Computed properties of CaMg6Y2 (P6/mmm)

The starting structure is a calculated one from the Alexandria database (agm005601016).

The geometry is from r2SCAN (our DFT code, 500 eV cutoff) under symmetry constraints. Single-point runs followed with the hybrid HSE06 (our DFT code). Values from PBEsol (our DFT code) and the machine-learned potential MACE-MPA-0 follow a separate relaxation.

Computing times, on virtual CPUs of a shared AMD EPYC server
Method | k-points | One run
r2SCAN (our DFT code) | 4×4×9 | 40 s on 1 CPU
r2SCAN (VASP) | 4×4×9 | not given
PBEsol (our DFT code) | 4×4×9 | 22 s on 1 CPU
r2SCAN-L (VASP) | 4×4×9 | not given
r2SCAN+rVV10 (VASP) | 4×4×9 | not given
TM (VASP) | 4×4×9 | not given
HSE06 (our DFT code) | 4×4×9 | 72 s on 6 CPUs
MACE-MPA-0 | n/a | under 1 s on 1 CPU
One run is the wall time to compute the 9-atom cell from scratch, at fixed geometry with those k-points, plus any analysis of its bands, orbitals and charges, which differs between methods.

HSE06 tends to make a metal's bands too wide and its moments too large, so a GGA is often nearer to measurement. The density of states is a broadened average over interpolated bands, and can be 20% or more from the value at the Fermi level itself.

data_CaMg6Y2
_symmetry_space_group_name_H-M 'P6/mmm'
_symmetry_Int_Tables_number 191
_cell_length_a 9.043
_cell_length_b 9.043
_cell_length_c 3.465
_cell_angle_alpha 90
_cell_angle_beta 90
_cell_angle_gamma 120
loop_
_atom_site_label
_atom_site_fract_x
_atom_site_fract_y
_atom_site_fract_z
Mg1 0 0.3371 0.5
Ca1 0 0 0
Y1 0.3333 0.6667 0

Property | Method and value
Formation energy (eV/atom) | r2SCAN gives −0.065, PBEsol gives −0.060, MACE-MPA-0 gives −0.067
Volume per atom (Å³) | r2SCAN gives 27.26, PBEsol gives 26.19, MACE-MPA-0 gives 27.34
Bulk modulus (GPa) | PBEsol gives 35, MACE-MPA-0 gives 33
Density of states at E_F (states/eV per atom) | r2SCAN gives 0.85, HSE06 gives 0.70, PBEsol gives 0.84
Shear modulus (GPa) | PBEsol gives 21, MACE-MPA-0 gives 22
Debye temperature from elasticity (K) | PBEsol gives 316, MACE-MPA-0 gives 330
Highest phonon at Γ (cm⁻¹) | PBEsol gives 251, MACE-MPA-0 gives 231

It has no band gap in r2SCAN. It has none in HSE06 either.

At 0 K, PBEsol finds no imaginary vibration at the zone centre.